Trigonal TiIrAl3 from first principles

TiIrAl3 was built from TiCuAl3 (P3m1; itself made from Cu2Al3 by substitution) by replacing Cu by Ir.

Method
The geometry is from r2SCAN (our DFT code, 500 eV cutoff) under symmetry constraints. Values from the hybrid HSE06 (our DFT code) follow a separate relaxation.

Computing times, on virtual CPUs of a shared AMD EPYC server
Method | k-points | One run
r2SCAN (our DFT code) | 11×11×7 | 51 s on 1 CPU
r2SCAN (VASP) | 11×11×7 | not given
r2SCAN+rVV10+SOC (our DFT code) | 11×11×7 | 1.7 min on 1 CPU
r2SCAN-L (VASP) | 11×11×7 | not given
HSE06 (our DFT code) | 9×9×6 | 42 s on 4 CPUs
PBEsol+DMFT (w2dynamics) | 12×12×8 | not given
One run is the wall time to compute the 5-atom cell from scratch, at fixed geometry with those k-points, plus any analysis of its bands, orbitals and charges, which differs between methods. DMFT's k-points and times are for primitive cells, which can have fewer atoms, and one run covers its bands and all the iterations of its loop.

A machine-learned potential finds that this structure, once disturbed, distorts and gains at least 22 meV per atom. The plasma energy is the unscreened one, from the bands' slopes on the Fermi surface, which was sampled on a fine grid of its own, and not on the k-mesh. It is not the plasmon's energy, which is shifted by transitions between bands. Among metals that have been measured, Drude fits to optical data mostly come within 10% of such values for simple and noble metals. They are up to about 40% lower for transition metals and their compounds, and lower still for strongly correlated ones. The mean over directions is a root mean square, and can be far from the value in any one direction: here the values in the basal plane and along c differ by a factor of up to 1.5. Spin-orbit coupling can matter with Ir: in tests on metals with 5d elements, it lowered the plasma energy by 5% typically and 17% at most. The product ρλ of resistivity and mean free path follows from the Fermi surface alone, which was sampled on a fine grid of its own, and not on the k-mesh. It assumes one mean free path λ for all electrons, and gives neither ρ nor λ by itself. The smaller it is, the less resistivity a thin film's or wire's surfaces add. As a guide to real films it is rough: among metals that have been measured, fits to resistivity against thickness match it for some, and are larger for most, at times tenfold. The mean over directions is a harmonic one, and can be far from the value in any one direction: here the values in the basal plane and along c differ by a factor of up to 1.7. Spin-orbit coupling can matter with Ir: in tests on W and Pt, it raised ρλ by 10 to 25%. HSE06 tends to make a metal's bands too wide and its moments too large, so a GGA is often nearer to measurement.

Structure
data_TiIrAl3
_symmetry_space_group_name_H-M 'P3m1'
_symmetry_Int_Tables_number 156
_cell_length_a 4.274
_cell_length_b 4.274
_cell_length_c 5.33
_cell_angle_alpha 90
_cell_angle_beta 90
_cell_angle_gamma 120
loop_
_atom_site_label
_atom_site_fract_x
_atom_site_fract_y
_atom_site_fract_z
Al1 0 0 0.8987
Al2 0.3333 0.6667 0.4144
Al3 0.6667 0.3333 0.638
Ti1 0.6667 0.3333 0.1392
Ir1 0.3333 0.6667 0.9097

Properties
Property | r2SCAN | HSE06
Formation energy (eV/atom) | −0.552 | −0.591
Volume per atom (Å³) | 16.86 | 16.73
Drude plasma energy (mean over directions), in eV | 3.65 | n/a
Resistivity times mean free path, ρλ (mean over directions), in 10⁻¹⁶ Ω m² | 15.6 | n/a

It has no band gap in r2SCAN. It has none in HSE06 either. Dynamical mean-field theory (PBEsol+DMFT in w2dynamics; U = 3.7 eV and J = 0.57 eV on Ti d) describes the paramagnet at 600 K. Such results depend on U and J. The paramagnet is a Fermi liquid. It has a mass enhancement of 1.1 and no large unscreened d moment.

Stability
At 0 K, PBEsol in our DFT code finds no imaginary vibration at the zone centre, though the machine-learned potential PET-MAD-S 1.6 finds it unstable, with imaginary vibration in a supercell of 40 atoms (down to 59i cm⁻¹).